Relaxed structures: VOCl

Sheets with different numbers of (001) layers were taken from layered VOCl, stacked as in the bulk. Each sheet stands free in vacuum, and its atoms and in-plane lattice relaxed.

VOCl (Pmmn), spin-polarized, relaxed in LDA (SIESTA):
{"group": "Pmmn", "origin": 2, "cell": {"a": 3.242, "b": 3.809, "c": 7.348}, "sites": [["Cl", "2a", 0.25, 0.25, 0.6641], ["O", "2a", 0.25, 0.25, 0.0602], ["V", "2b", 0.25, 0.75, 0.1095]]}

A sheet of VOCl (Pmmn), 1 layer, spin-polarized, relaxed in rev-vdW-DF2 (VASP):
6
Lattice="3.3206 0 0 0 3.7459 0 0 0 18.1361" pbc="T T F"
Cl 1.66 1.873 6.484
V 0 1.873 8.157
O 0 0 8.685
O 1.66 1.873 9.451
V 1.66 0 9.979
Cl 0 0 11.652

A sheet of VOCl (Pmmn), 1 layer, spin-polarized, relaxed in LDA (SIESTA):
6
Lattice="3.2396 0 0 0 3.8046 0 0 0 18.1361" pbc="T T F"
Cl 1.62 1.902 6.596
V 0 1.902 8.261
O 0 0 8.629
O 1.62 1.902 9.507
V 1.62 0 9.875
Cl 0 0 11.54

A sheet of VOCl (Pmmn), 2 layers, spin-polarized, relaxed in rev-vdW-DF2 (VASP):
12
Lattice="3.3234 0 0 0 3.743 0 0 0 25.9066" pbc="T T F"
Cl 1.662 1.871 6.44
V 0 1.871 8.113
O 0 0 8.644
O 1.662 1.871 9.407
V 1.662 0 9.938
Cl 0 0 11.609
Cl 1.662 1.871 14.298
V 0 1.871 15.968
O 0 0 16.5
O 1.662 1.871 17.262
V 1.662 0 17.794
Cl 0 0 19.467

A sheet of VOCl (Pmmn), 2 layers, spin-polarized, relaxed in LDA (SIESTA):
12
Lattice="3.2403 0 0 0 3.8069 0 0 0 25.9066" pbc="T T F"
Cl 1.62 1.903 6.799
V 0 1.903 8.463
O 0 0 8.829
O 1.62 1.903 9.71
V 1.62 0 10.076
Cl 0 0 11.74
Cl 1.62 1.903 14.167
V 0 1.903 15.83
O 0 0 16.197
O 1.62 1.903 17.078
V 1.62 0 17.443
Cl 0 0 19.107
